Zr10AlGaSb6 (P-31m)

Zr10AlGaSb6 was derived from Zr5AlSn3 (P63/mcm) by replacing 50% of the Al by Ga in an ordered pattern, then replacing Sn by Sb.

Structure relaxed by r2SCAN in the program VASP. Relaxed separately: PBEsol (VASP) and the machine-learned potential PET-MAD-S 1.6.

Computing times, on virtual CPUs of a shared server
Method | k-points | One run
r2SCAN (VASP) | 4×4×5 | 4.3 min on 4 CPUs
PBEsol (VASP) | 4×4×5 | 2.6 min on 4 CPUs
LAK (VASP) | 4×4×5 | 8.4 min on 4 CPUs
PET-MAD-S 1.6 | n/a | under 1 s on 1 CPU
One run is the wall time to compute the 18-atom cell from scratch, at fixed geometry with those k-points, plus any analysis of its bands, orbitals and charges, which differs between methods.

The density of states is a broadened average over interpolated bands, and can be 20% or more from the value at the Fermi level itself.

{"space_group": "P-31m (No. 162)", "abc_angstrom": [8.685, 8.685, 5.839], "angles": [90, 90, 120], "sites": [["Ga", "1b", 0, 0, 0.5], ["Al", "1a", 0, 0, 0], ["Zr", "2d", 0.3333, 0.6667, 0.5], ["Zr", "2c", 0.3333, 0.6667, 0], ["Zr", "6k", 0, 0.2692, 0.2523], ["Sb", "6k", 0, 0.6119, 0.2487]]}

Property | Method and value
Formation energy (eV/atom) | r2SCAN gives −0.838, PBEsol gives −0.823, PET-MAD-S 1.6 gives −0.840
Volume per atom (Å³) | r2SCAN gives 21.19, PBEsol gives 20.58, PET-MAD-S 1.6 gives 21.30
Bulk modulus (GPa) | PET-MAD-S 1.6 gives 102
Density of states within 0.4 eV of E_F (states/eV per atom) | r2SCAN gives 0.45, PBEsol gives 0.48

It has no band gap in r2SCAN, and the states at the Fermi level are mainly Zr d.

At 0 K, PET-MAD-S 1.6 finds no imaginary vibration in a supercell of 36 atoms.